Orthorhombic Pb2Sn2SeS2Te from first principles

Pb2Sn2SeS2Te was derived from Pb2Sn2S3Te (Amm2; itself made from PbS by substitution) by replacing 33.3% of the S by Se in an ordered pattern.

We optimised the atoms and lattice with plane-wave r2SCAN+rVV10 in our DFT code, keeping the symmetry. We then ran the hybrid HSE06 (our DFT code) on the result. For comparison we relaxed it with rVV10 (our DFT code).

Computing times, on virtual CPUs of a shared AMD EPYC server
Method | k-points | One run
r2SCAN+rVV10 (our DFT code) | 3×6×6 | 57 s on 1 CPU
r2SCAN+rVV10 (VASP) | 3×6×6 | not given
rVV10 (our DFT code) | 3×6×6 | 43 s on 1 CPU
r2SCAN+rVV10+SOC (our DFT code) | 3×6×6 | 62 s on 2 CPUs
TASK (VASP) | 3×6×6 | not given
HSE06 (our DFT code) | 2×4×4 | 68 s on 1 CPU
PBE0-1/3 (our DFT code) | 2×4×4 | 92 s on 1 CPU
One run is the wall time to compute the 8-atom cell from scratch, at fixed geometry with those k-points, plus any analysis of its bands, orbitals and charges, which differs between methods.

Spin-orbit coupling is left out of the properties listed below, though the crystal holds Pb and Te. The formation energy's elemental references include the S8 molecule.

Property | Method and value
Band gap (eV) | r2SCAN+rVV10 gives 0.21, HSE06 gives 0.43, rVV10 gives 0.10
Formation energy (eV/atom) | r2SCAN+rVV10 gives −0.541, rVV10 gives −0.507
Volume per atom (Å³) | r2SCAN+rVV10 gives 27.31, rVV10 gives 28.86

PBE0-1/3 typically makes a semiconductor's gap 1.1 eV too wide. The hybrid PBE0-1/3 in our DFT code disagrees on the band gap, giving 1.28 eV.

The polar vibrations of monochalcogenides of Ge, Sn or Pb are sensitive to the pseudopotential, the basis and, with a narrow gap or none, the k-mesh. Under one functional, two programs can differ on them by tens of cm⁻¹, and even on whether the cell is stable, so a difference between methods needn't come from the functional. At 0 K, rVV10 finds it unstable, with imaginary vibration at the zone centre (down to 37i cm⁻¹).

data_Pb2Sn2SeS2Te
_symmetry_space_group_name_H-M 'Amm2'
_symmetry_Int_Tables_number 38
_cell_length_a 8.617
_cell_length_b 4.262
_cell_length_c 11.898
_cell_angle_alpha 90
_cell_angle_beta 90
_cell_angle_gamma 90
loop_
_atom_site_label
_atom_site_fract_x
_atom_site_fract_y
_atom_site_fract_z
Se1 0.5 0 0.358
S1 0.2518 0 0.6505
Sn1 0.2641 0 0.8635
Te1 0 0 0.3768
Pb1 0.5 0 0.1174
Pb2 0 0 0.1197

Sn has 1 S at 2.54, 2 Se at 2.95 and 2 Te at 3.12 Å.